Relaxed structures: NbPdZn2

In NbPdZn2, every Nb atom was replaced by Mo or Ta. Each began in the structure of NbPdZn2, and the atoms and the lattice relaxed within its symmetry.

NbPdZn2 (P4/mmm), relaxed in r2SCAN (our DFT code):
{"group": "P4/mmm", "cell": {"a": 2.925, "c": 6.975}, "sites": [["Nb", "1a", 0, 0, 0], ["Pd", "1b", 0, 0, 0.5], ["Zn", "2h", 0.5, 0.5, 0.2702]]}

NbPdZn2 (P4/mmm), relaxed in PBEsol (our DFT code) (doubtful: it relaxed to a cell whose proportions differ from the given one's by over 8%):
{"group": "P4/mmm", "cell": {"a": 2.826, "c": 7.346}, "sites": [["Nb", "1a", 0, 0, 0], ["Pd", "1b", 0, 0, 0.5], ["Zn", "2h", 0.5, 0.5, 0.2687]]}

NbPdZn2 (P4/mmm), relaxed in rVV10 (VASP) (doubtful: it relaxed to a cell whose proportions differ from the given one's by over 8%):
{"group": "P4/mmm", "cell": {"a": 2.889, "c": 7.504}, "sites": [["Nb", "1a", 0, 0, 0], ["Pd", "1b", 0, 0, 0.5], ["Zn", "2h", 0.5, 0.5, 0.2669]]}

NbPdZn2 (P4/mmm), relaxed in r2SCAN+SOC (our DFT code):
{"group": "P4/mmm", "cell": {"a": 2.923, "c": 6.987}, "sites": [["Nb", "1a", 0, 0, 0], ["Pd", "1b", 0, 0, 0.5], ["Zn", "2h", 0.5, 0.5, 0.2701]]}

NbPdZn2 (P4/mmm), relaxed in OFR2 (VASP) (doubtful: it relaxed to a cell whose proportions differ from the given one's by over 8%):
{"group": "P4/mmm", "cell": {"a": 2.828, "c": 7.364}, "sites": [["Nb", "1a", 0, 0, 0], ["Pd", "1b", 0, 0, 0.5], ["Zn", "2h", 0.5, 0.5, 0.2688]]}

NbPdZn2 (P4/mmm), relaxed in HSE06 (our DFT code):
{"group": "P4/mmm", "cell": {"a": 2.9, "c": 7.176}, "sites": [["Nb", "1a", 0, 0, 0], ["Pd", "1b", 0, 0, 0.5], ["Zn", "2h", 0.5, 0.5, 0.2689]]}

MoPdZn2 (P4/mmm), relaxed in PBEsol (our DFT code):
{"group": "P4/mmm", "cell": {"a": 2.734, "c": 7.509}, "sites": [["Mo", "1a", 0, 0, 0], ["Pd", "1b", 0, 0, 0.5], ["Zn", "2h", 0.5, 0.5, 0.2631]]}

MoPdZn2 (P4/mmm), relaxed in rVV10 (VASP):
{"group": "P4/mmm", "cell": {"a": 2.795, "c": 7.687}, "sites": [["Mo", "1a", 0, 0, 0], ["Pd", "1b", 0, 0, 0.5], ["Zn", "2h", 0.5, 0.5, 0.262]]}

MoPdZn2 (P4/mmm), relaxed in r2SCAN+SOC (our DFT code):
{"group": "P4/mmm", "cell": {"a": 2.75, "c": 7.554}, "sites": [["Mo", "1a", 0, 0, 0], ["Pd", "1b", 0, 0, 0.5], ["Zn", "2h", 0.5, 0.5, 0.2639]]}

MoPdZn2 (P4/mmm), relaxed in OFR2 (VASP):
{"group": "P4/mmm", "cell": {"a": 2.735, "c": 7.548}, "sites": [["Mo", "1a", 0, 0, 0], ["Pd", "1b", 0, 0, 0.5], ["Zn", "2h", 0.5, 0.5, 0.2633]]}

MoPdZn2 (P4/mmm), relaxed in HSE06 (our DFT code):
{"group": "P4/mmm", "cell": {"a": 2.756, "c": 7.606}, "sites": [["Mo", "1a", 0, 0, 0], ["Pd", "1b", 0, 0, 0.5], ["Zn", "2h", 0.5, 0.5, 0.2633]]}

TaPdZn2 (P4/mmm), relaxed in rVV10 (VASP):
{"group": "P4/mmm", "cell": {"a": 2.951, "c": 7.177}, "sites": [["Pd", "1b", 0, 0, 0.5], ["Ta", "1a", 0, 0, 0], ["Zn", "2h", 0.5, 0.5, 0.267]]}

TaPdZn2 (P4/mmm), relaxed in OFR2 (VASP):
{"group": "P4/mmm", "cell": {"a": 2.891, "c": 7.009}, "sites": [["Pd", "1b", 0, 0, 0.5], ["Ta", "1a", 0, 0, 0], ["Zn", "2h", 0.5, 0.5, 0.2685]]}

TaPdZn2 (P4/mmm), relaxed in HSE06 (our DFT code):
{"group": "P4/mmm", "cell": {"a": 2.899, "c": 7.176}, "sites": [["Pd", "1b", 0, 0, 0.5], ["Ta", "1a", 0, 0, 0], ["Zn", "2h", 0.5, 0.5, 0.2694]]}

MoPdZn2 (P4/mmm), held on the lattice of NbPdZn2, relaxed in r2SCAN (our DFT code):
{"group": "P4/mmm", "cell": {"a": 2.925, "c": 6.975}, "sites": [["Mo", "1a", 0, 0, 0], ["Pd", "1b", 0, 0, 0.5], ["Zn", "2h", 0.5, 0.5, 0.2648]]}

MoPdZn2 (P4/mmm), held on the lattice of NbPdZn2, relaxed in PBEsol (our DFT code) (doubtful: it relaxed to a cell whose proportions differ from the given one's by over 8%):
{"group": "P4/mmm", "cell": {"a": 2.826, "c": 7.348}, "sites": [["Mo", "1a", 0, 0, 0], ["Pd", "1b", 0, 0, 0.5], ["Zn", "2h", 0.5, 0.5, 0.264]]}

MoPdZn2 (P4/mmm), held on the lattice of NbPdZn2, relaxed in rVV10 (VASP) (doubtful: it relaxed to a cell whose proportions differ from the given one's by over 8%):
{"group": "P4/mmm", "cell": {"a": 2.889, "c": 7.504}, "sites": [["Mo", "1a", 0, 0, 0], ["Pd", "1b", 0, 0, 0.5], ["Zn", "2h", 0.5, 0.5, 0.2627]]}

MoPdZn2 (P4/mmm), held on the lattice of NbPdZn2, relaxed in r2SCAN+SOC (our DFT code):
{"group": "P4/mmm", "cell": {"a": 2.923, "c": 6.988}, "sites": [["Mo", "1a", 0, 0, 0], ["Pd", "1b", 0, 0, 0.5], ["Zn", "2h", 0.5, 0.5, 0.2647]]}

MoPdZn2 (P4/mmm), held on the lattice of NbPdZn2, relaxed in OFR2 (VASP) (doubtful: it relaxed to a cell whose proportions differ from the given one's by over 8%):
{"group": "P4/mmm", "cell": {"a": 2.828, "c": 7.365}, "sites": [["Mo", "1a", 0, 0, 0], ["Pd", "1b", 0, 0, 0.5], ["Zn", "2h", 0.5, 0.5, 0.2642]]}

MoPdZn2 (P4/mmm), held on the lattice of NbPdZn2, relaxed in HSE06 (our DFT code):
{"group": "P4/mmm", "cell": {"a": 2.901, "c": 7.17}, "sites": [["Mo", "1a", 0, 0, 0], ["Pd", "1b", 0, 0, 0.5], ["Zn", "2h", 0.5, 0.5, 0.2639]]}
